ZrYAg6 (R-3m)

ZrYAg6 was derived from ErYAg6 (R-3m; itself made from YAg3 by substitution) by replacing Er by Zr.

Method
We optimised the atoms and lattice with plane-wave PBEsol in VASP, keeping the symmetry. For comparison we relaxed it with the machine-learned potential SevenNet-l3i5.

Computing times, on virtual CPUs of a shared server
Method | k-points | One run
PBEsol (VASP) | 10×10×10 | 92 s on 16 CPUs
SevenNet-l3i5 | n/a | under 1 s on 1 CPU
One run is the wall time to compute the 8-atom cell from scratch, at fixed geometry with those k-points, plus any analysis of its bands, orbitals and charges, which differs between methods.

A machine-learned potential finds that this structure, once disturbed, distorts and gains at least 50 meV per atom. The density of states is a broadened average over interpolated bands, and can be 20% or more from the value at the Fermi level itself.

Properties
Method | Formation energy (eV/atom) | Volume per atom (Å³) | Density of states at E_F (states/eV per atom)
PBEsol | −0.124 | 18.64 | 0.77
SevenNet-l3i5 | −0.114 | 19.90 | n/a

It has no band gap in PBEsol.

Stability
At 0 K, SevenNet-l3i5 finds almost no stiffness against one strain.

Structure
data_ZrYAg6
_symmetry_space_group_name_H-M 'R-3m'
_symmetry_Int_Tables_number 166
_cell_length_a 4.72
_cell_length_b 4.72
_cell_length_c 23.187
_cell_angle_alpha 90
_cell_angle_beta 90
_cell_angle_gamma 120
loop_
_atom_site_label
_atom_site_fract_x
_atom_site_fract_y
_atom_site_fract_z
Y1 0 0 0
Ag1 0 0 0.3779
Ag2 0 0 0.1273
Ag3 0 0 0.2491
Zr1 0 0 0.5